Relaxed structures: RhNiCu2Al4

One point defect at a time was put into RhNiCu2Al4: Al vacancy (site 2 of 2); Rh vacancy. The perfect cell has 32 atoms. Its lattice was held, and the atoms relaxed.

RhNiCu2Al4 (Amm2), relaxed in r2SCAN:
{"group": "Amm2", "cell": {"a": 2.96, "b": 5.869, "c": 11.702}, "sites": [["Al", "4d", 0, 0.2423, 0.4971], ["Al", "4d", 0, 0.2426, 0.253], ["Cu", "2b", 0.5, 0, 0.6281], ["Cu", "2b", 0.5, 0, 0.8746], ["Ni", "2b", 0.5, 0, 0.3756], ["Rh", "2b", 0.5, 0, 0.1215]]}

RhNiCu2Al4 (Amm2), relaxed in PBEsol:
{"group": "Amm2", "cell": {"a": 2.957, "b": 5.86, "c": 11.692}, "sites": [["Al", "4d", 0, 0.2421, 0.4972], ["Al", "4d", 0, 0.2428, 0.2529], ["Cu", "2b", 0.5, 0, 0.6283], ["Cu", "2b", 0.5, 0, 0.8748], ["Ni", "2b", 0.5, 0, 0.3754], ["Rh", "2b", 0.5, 0, 0.1214]]}

A neutral Al vacancy (site 2 of 2) in RhNiCu2Al4 (Amm2), 32-atom cell, relaxed in r2SCAN:
31
Lattice="2.9597 -2.9346 -5.8511 -2.9597 2.9346 -5.8511 5.9194 5.8691 0" pbc="T T T"
Ni 1.5 2.94 -10.243
Ni 4.435 2.966 -10.232
Al 0.027 1.502 -8.82
Al 2.942 1.473 -8.814
Al 2.973 4.364 -8.772
Al 5.939 4.408 -8.801
Rh 1.501 2.947 -7.304
Rh 4.446 2.927 -7.272
Rh 7.384 2.938 -7.28
Cu 4.544 5.955 -7.251
Cu 1.381 0.079 -7.21
Al 2.973 -1.436 -5.82
Al 2.951 1.433 -5.816
Al 5.92 1.423 -5.814
Al 0.01 4.434 -5.84
Al 2.947 4.445 -5.822
Al 5.907 4.459 -5.785
Al 2.967 7.303 -5.832
Cu -1.366 2.836 -4.496
Cu 1.372 2.845 -4.459
Ni 1.511 -0.032 -4.39
Cu 4.458 2.929 -4.365
Cu 7.386 2.93 -4.389
Ni 4.396 5.865 -4.383
Al -0.012 1.406 -2.956
Al 2.945 1.419 -2.979
Al 2.931 4.443 -2.988
Al 5.933 4.453 -2.952
Rh 1.465 0.023 -1.462
Cu 1.494 2.931 -1.493
Cu 4.409 2.943 -1.523

A neutral Al vacancy (site 2 of 2) in RhNiCu2Al4 (Amm2), 32-atom cell, relaxed in PBEsol:
31
Lattice="2.9568 -2.9299 -5.8458 -2.9568 2.9299 -5.8458 5.9137 5.8598 0" pbc="T T T"
Ni 1.505 2.937 -10.232
Ni 4.431 2.968 -10.219
Al 0.03 1.499 -8.811
Al 2.938 1.464 -8.806
Al 2.978 4.363 -8.759
Al 5.934 4.408 -8.787
Rh 1.501 2.945 -7.299
Rh 4.442 2.915 -7.263
Rh 7.375 2.93 -7.272
Cu 1.362 0.095 -7.184
Cu 4.556 5.962 -7.231
Al 2.97 -1.432 -5.815
Al 2.946 1.43 -5.81
Al 5.916 1.419 -5.81
Al 0.012 4.425 -5.836
Al 2.943 4.438 -5.818
Al 5.899 4.454 -5.778
Al 2.967 7.291 -5.831
Cu -1.352 2.817 -4.51
Cu 1.355 2.824 -4.469
Ni 1.509 -0.033 -4.385
Cu 4.457 2.922 -4.362
Cu 7.38 2.925 -4.39
Ni 4.386 5.857 -4.377
Al -0.018 1.404 -2.955
Al 2.942 1.419 -2.98
Al 2.924 4.432 -2.989
Al 5.928 4.443 -2.947
Rh 1.464 0.027 -1.464
Cu 1.495 2.923 -1.491
Cu 4.401 2.937 -1.527

A neutral Rh vacancy in RhNiCu2Al4 (Amm2), 32-atom cell, relaxed in r2SCAN:
31
Lattice="2.9597 -2.9346 -5.8511 -2.9597 2.9346 -5.8511 5.9194 5.8691 0" pbc="T T T"
Cu 1.48 0 -10.179
Cu 4.462 5.887 -10.238
Al -0.064 1.547 -8.752
Al 2.965 1.523 -8.818
Al 2.955 4.339 -8.834
Al 5.914 4.346 -8.818
Cu 1.48 0 -7.354
Rh 1.482 2.943 -7.28
Rh 4.44 2.935 -7.272
Rh 7.397 2.926 -7.28
Cu 4.426 5.835 -7.347
Al 3 -1.468 -5.869
Al -0.041 1.468 -5.869
Al -0.039 4.403 -5.854
Al 2.999 7.336 -5.854
Al 2.962 1.43 -5.81
Al 5.917 1.431 -5.799
Al 2.962 4.438 -5.799
Al 5.917 4.439 -5.81
Ni 1.48 0 -4.433
Ni 4.403 -0.046 -4.401
Cu 1.457 2.917 -4.387
Ni 1.48 5.869 -4.43
Ni 4.476 5.916 -4.401
Cu 4.44 2.935 -4.347
Al 2.964 4.465 -2.983
Al 0.064 1.388 -2.901
Al 2.911 1.386 -2.923
Al 5.968 4.483 -2.923
Cu 4.44 2.935 -1.503
Cu 1.493 2.969 -1.496

A neutral Rh vacancy in RhNiCu2Al4 (Amm2), 32-atom cell, relaxed in PBEsol:
31
Lattice="2.9568 -2.9299 -5.8458 -2.9568 2.9299 -5.8458 5.9137 5.8598 0" pbc="T T T"
Cu 1.478 0 -10.162
Cu 4.46 5.878 -10.232
Al 2.963 1.52 -8.81
Al 2.953 4.333 -8.828
Al 5.907 4.34 -8.81
Al -0.068 1.546 -8.739
Cu 1.478 0 -7.348
Rh 1.485 2.939 -7.272
Rh 4.435 2.93 -7.264
Rh 7.385 2.921 -7.272
Cu 4.421 5.821 -7.343
Al 3.002 -1.469 -5.868
Al -0.045 1.469 -5.868
Al -0.044 4.393 -5.853
Al 3.001 7.327 -5.853
Al 2.96 1.427 -5.804
Al 5.91 1.428 -5.793
Al 2.961 4.432 -5.793
Al 5.91 4.433 -5.804
Ni 4.395 -0.05 -4.394
Ni 1.478 0 -4.433
Cu 1.454 2.911 -4.387
Ni 1.478 5.86 -4.43
Ni 4.475 5.91 -4.394
Cu 4.435 2.93 -4.341
Al 2.961 4.457 -2.982
Al 0.068 1.384 -2.893
Al 2.905 1.383 -2.917
Al 5.965 4.477 -2.917
Cu 4.435 2.93 -1.502
Cu 1.493 2.969 -1.497
